Computed properties of AgHTa2O6 (R3)

AgHTa2O6 was built from LiHTa2O6 (R3; itself made from LiNbO3 by substitution) by replacing Li by Ag.

PBE: plane-wave DFT (VASP), gave the structure
PBE0@PBE: hybrid DFT (GPAW), at the PBE geometry
SevenNet-l3i5: machine-learned potential, relaxed for itself

Computing times, on virtual CPUs of a shared server
Method | k-points | One run
PBE (VASP) | 6×6×6 | not given
mBJ (VASP) | 6×6×6 | not given
PBE0@PBE (GPAW) | 3×3×3 | 4.2 min on 2 CPUs
SevenNet-l3i5 | n/a | under 1 s on 1 CPU
One run is the wall time to compute the 10-atom cell from scratch, at fixed geometry with those k-points, plus any analysis of its bands, orbitals and charges, which differs between methods.

A machine-learned potential finds that this structure, once disturbed, distorts and gains at least 239 meV per atom. In PBE, the conduction edge lies off the points of symmetry and was only roughly located, which at times puts the electron mass 10% or more off. In PBE, the valence edge lies off the points of symmetry and was only roughly located, which at times puts the hole mass 10% or more off.

The crystal is trigonal (R3). Its primitive cell in POSCAR format:
AgHTa2O6
1.0
2.5935 1.4974 5.5473
-2.5935 1.4974 5.5473
0 -2.9947 5.5473
H Ag O Ta
1 1 6 2
Direct
0.574 0.574 0.574
0.3589 0.3589 0.3589
0.058 0.4542 0.8192
0.8192 0.058 0.4542
0.4542 0.8192 0.058
0.8846 0.5699 0.2621
0.2621 0.8846 0.5699
0.5699 0.2621 0.8846
0.8531 0.8531 0.8531
0.166 0.166 0.166

Ta has 6 O at 1.90 to 2.15 Å; Ag has 6 O at 2.43 to 2.68 Å; H has 3 O at 1.61 Å.

Property | Method and value
Band gap (eV) | PBE gives 2.34, PBE0@PBE gives 4.98
Formation energy (eV/atom) | PBE gives −1.886, SevenNet-l3i5 gives −1.878
Volume per atom (Å³) | PBE gives 12.93, SevenNet-l3i5 gives 12.95
Harmonic-mean electron mass (m_e) | PBE gives 1.317
Harmonic-mean hole mass (m_e) | PBE gives 3.01

In PBE the gap is indirect; the valence edge is mainly Ag d and O p; the conduction edge is mainly Ta d.

At 0 K, SevenNet-l3i5 finds it unstable, with imaginary vibration at the zone centre (down to 1399i cm⁻¹).